Hexagonal TiZn2 from first principles

TiZn2 was modelled from ScZn2 (P-62m) by replacing Sc by Ti.

r2SCAN: meta-GGA DFT (our DFT code), gave the structure
HSE06: hybrid DFT (our DFT code), relaxed for itself
PBEsol: plane-wave DFT (our DFT code), relaxed for itself
SevenNet-0: machine-learned potential, relaxed for itself

Computing times, on virtual CPUs of a shared AMD EPYC server
Method | k-points | One run
r2SCAN (our DFT code) | 6×6×10 | 72 s on 1 CPU
PBEsol (our DFT code) | 6×6×10 | 49 s on 1 CPU
SCAN+rVV10 (VASP) | 6×6×10 | not given
r2SCAN+SOC (our DFT code) | 6×6×10 | 2.6 min on 1 CPU
HSE06 (our DFT code) | 6×6×10 | 74 s on 8 CPUs
SevenNet-0 | n/a | under 1 s on 1 CPU
PBEsol+DMFT (w2dynamics) | 14×6×6 | not given
One run is the wall time to compute the 9-atom cell from scratch, at fixed geometry with those k-points, plus any analysis of its bands, orbitals and charges, which differs between methods. DMFT's k-points and times are for primitive cells, which can have fewer atoms, and one run covers its bands and all the iterations of its loop.

HSE06 tends to make a metal's bands too wide and its moments too large, so a GGA is often nearer to measurement. The density of states is a broadened average over interpolated bands, and can be 20% or more from the value at the Fermi level itself. A review of the runs doubts the density of states, as the average over energy may be far from the value at the Fermi level itself, and can even change the other way.

Property | r2SCAN | HSE06 | PBEsol | SevenNet-0
Formation energy (eV/atom) | −0.212 | −0.156 | −0.195 | −0.211
Volume per atom (Å³) | 14.76 | 15.07 | 14.49 | 14.98
Bulk modulus (GPa) | n/a | n/a | 120 | 105
Density of states at E_F (states/eV per atom) | 0.49 | 0.21 | 0.63 | n/a
Shear modulus (GPa) | n/a | n/a | 70 | 32
Debye temperature from elasticity (K) | n/a | n/a | 435 | 298
Highest phonon at Γ (cm⁻¹) | n/a | 265 | 271 | 225

It has no band gap in r2SCAN, and the states at the Fermi level are mainly Ti d. It has none in HSE06 either. Dynamical mean-field theory (PBEsol+DMFT in w2dynamics; U = 3.7 eV and J = 0.57 eV on Ti d) describes the paramagnet at 600 K. Such results depend on U and J. The paramagnet is a Fermi liquid. It has a mass enhancement of 1.3 and no large unscreened d moment.

At 0 K, r2SCAN finds no imaginary vibration in a supercell of 144 atoms.

{"space_group": "P-62m (No. 189)", "abc_angstrom": [7.137, 7.137, 3.013], "angles": [90, 90, 120], "sites": [["Ti", "3f", 0, 0.6133, 0], ["Zn", "1a", 0, 0, 0], ["Zn", "2d", 0.3333, 0.6667, 0.5], ["Zn", "3g", 0, 0.2833, 0.5]]}